Relaxed structures: Sr2FeNbO6

In Sr2FeNbO6, every Fe atom was replaced by Al, Ti or Ru. Each began in the structure of Sr2FeNbO6, and the atoms and the lattice relaxed within its symmetry.

Sr2RuNbO6 (P4/mmm), spin-polarized, unstable to distortion according to a learned potential, relaxed in r2SCAN (VASP):
{"group": "P4/mmm", "cell": {"a": 4.006, "c": 7.937}, "sites": [["Nb", "1a", 0, 0, 0], ["O", "2e", 0, 0.5, 0.5], ["O", "2f", 0, 0.5, 0], ["O", "2g", 0, 0, 0.2449], ["Ru", "1b", 0, 0, 0.5], ["Sr", "2h", 0.5, 0.5, 0.2727]]}

Sr2AlNbO6 (P4/mmm), held on the lattice of Sr2FeNbO6, relaxed in r2SCAN (VASP):
{"group": "P4/mmm", "cell": {"a": 3.965, "c": 8.057}, "sites": [["Al", "1b", 0, 0, 0.5], ["Nb", "1a", 0, 0, 0], ["O", "2e", 0, 0.5, 0.5], ["O", "2f", 0, 0.5, 0], ["O", "2g", 0, 0, 0.2472], ["Sr", "2h", 0.5, 0.5, 0.2841]]}

Sr2AlNbO6 (P4/mmm), held on the lattice of Sr2FeNbO6, relaxed in PBEsol (GPAW):
{"group": "P4/mmm", "cell": {"a": 3.926, "c": 7.893}, "sites": [["Al", "1b", 0, 0, 0.5], ["Nb", "1a", 0, 0, 0], ["O", "2e", 0, 0.5, 0.5], ["O", "2f", 0, 0.5, 0], ["O", "2g", 0, 0, 0.2487], ["Sr", "2h", 0.5, 0.5, 0.2831]]}
